Relaxed structures: Sn3ZnO4

Biaxial strain was applied to Sn3ZnO4 in the (001) plane. Positive strain is tensile. Indices refer to the conventional cell of the ordered crystal (Pmm2). The atoms and the rest of the lattice relaxed, so that the only stress is the imposed one.

Sn3ZnO4 (Pmm2), +1% biaxial strain in the (001) plane, relaxed in PBE+D3(BJ) (Quantum ESPRESSO):
{"group": "Pmm2", "cell": {"a": 3.85, "b": 7.844, "c": 4.663}, "sites": [["O", "1a", 0, 0, 0.9983], ["O", "1b", 0, 0.5, 0.9819], ["O", "2h", 0.5, 0.2529, 0.9797], ["Sn", "1d", 0.5, 0.5, 0.7312], ["Sn", "2g", 0, 0.2555, 0.2256], ["Zn", "1c", 0.5, 0, 0.878]]}

Sn3ZnO4 (Pmm2), +2% biaxial strain in the (001) plane, relaxed in PBE+D3(BJ) (Quantum ESPRESSO):
{"group": "Pmm2", "cell": {"a": 3.888, "b": 7.922, "c": 4.628}, "sites": [["O", "1a", 0, 0, 0.0027], ["O", "1b", 0, 0.5, 0.9781], ["O", "2h", 0.5, 0.2522, 0.978], ["Sn", "1d", 0.5, 0.5, 0.7288], ["Sn", "2g", 0, 0.2568, 0.2237], ["Zn", "1c", 0.5, 0, 0.887]]}

Sn3ZnO4 (Pmm2), +3% biaxial strain in the (001) plane, relaxed in PBE+D3(BJ) (Quantum ESPRESSO) (doubtful):
{"group": "Pmm2", "cell": {"a": 3.927, "b": 8.0, "c": 4.585}, "sites": [["O", "1a", 0, 0, 0.0057], ["O", "1b", 0, 0.5, 0.9755], ["O", "2h", 0.5, 0.2511, 0.9767], ["Sn", "1d", 0.5, 0.5, 0.7272], ["Sn", "2g", 0, 0.2574, 0.222], ["Zn", "1c", 0.5, 0, 0.8943]]}

Sn3ZnO4 (Pmm2), +3% biaxial strain in the (001) plane, other dimensions held, relaxed in PBE+D3(BJ) (Quantum ESPRESSO) (doubtful):
{"group": "Pmm2", "cell": {"a": 3.927, "b": 8.0, "c": 4.678}, "sites": [["O", "1a", 0, 0, 0.0079], ["O", "1b", 0, 0.5, 0.974], ["O", "2h", 0.5, 0.2516, 0.9768], ["Sn", "1d", 0.5, 0.5, 0.7301], ["Sn", "2g", 0, 0.2582, 0.218], ["Zn", "1c", 0.5, 0, 0.8984]]}
